Crystal record: ScPt2Ga (P63/mmc)

This crystal was derived from ScPt2Sn (P63/mmc) by replacing Sn by Ga.

Structure relaxed by r2SCAN in our DFT code. Relaxed separately: PBEsol (our DFT code) and the machine-learned potential PET-OMat-S.

Computing times, on virtual CPUs of a shared AMD EPYC server
Method | k-points | One run
r2SCAN (our DFT code) | 9×9×4 | 38 s on 1 CPU
PBEsol (our DFT code) | 9×9×4 | 27 s on 1 CPU
r2SCAN+D3(BJ)-ATM (our DFT code) | 9×9×4 | 24 s on 1 CPU
TM (VASP) | 9×9×4 | not given
HSE06 (our DFT code) | 7×7×3 | 49 s on 4 CPUs
PET-OMat-S | n/a | under 1 s on 1 CPU
One run is the wall time to compute the 8-atom cell from scratch, at fixed geometry with those k-points, plus any analysis of its bands, orbitals and charges, which differs between methods.

The resistivity is only the part that phonons cause in a perfect, ordered crystal, by the Boltzmann equation with harmonic phonons and no thermal expansion. In tests, half of 74 compounds measured 1.1 to 2 times r2SCAN's value, or 1.2 to 2.1 times PBEsol's, in part from their defects. A quarter measured more, carbides often several times as much, and a few about a third less than was computed. Spin-orbit coupling is left out, and can matter with Pt: in tests with Ta, W, Re, Ir and Pt, leaving it out put the resistivity 4 to 36% low. The mean over directions is the inverse of the mean conductivity, and is near a polycrystal's value.

data_ScPt2Ga
_symmetry_space_group_name_H-M 'P63/mmc'
_symmetry_Int_Tables_number 194
_cell_length_a 4.263
_cell_length_b 4.263
_cell_length_c 8.67
_cell_angle_alpha 90
_cell_angle_beta 90
_cell_angle_gamma 120
loop_
_atom_site_label
_atom_site_fract_x
_atom_site_fract_y
_atom_site_fract_z
Sc1 0.3333 0.6667 0.25
Ga1 0 0 0
Pt1 0.6667 0.3333 0.0894

Property | Method and value
Formation energy (eV/atom) | r2SCAN gives −1.116, PBEsol gives −1.031, PET-OMat-S gives −1.007
Volume per atom (Å³) | r2SCAN gives 17.06, PBEsol gives 16.78, PET-OMat-S gives 17.51
Resistivity from phonons at 300 K (mean over directions), in μΩ cm | r2SCAN gives 27.1, PBEsol gives 26.0
Bulk modulus (GPa) | PBEsol gives 167, PET-OMat-S gives 145

It has no band gap in r2SCAN, and the states at the Fermi level are mainly Sc d and Ga p. It has none in HSE06 either.

At 0 K, r2SCAN finds no imaginary vibration in a supercell of 256 atoms.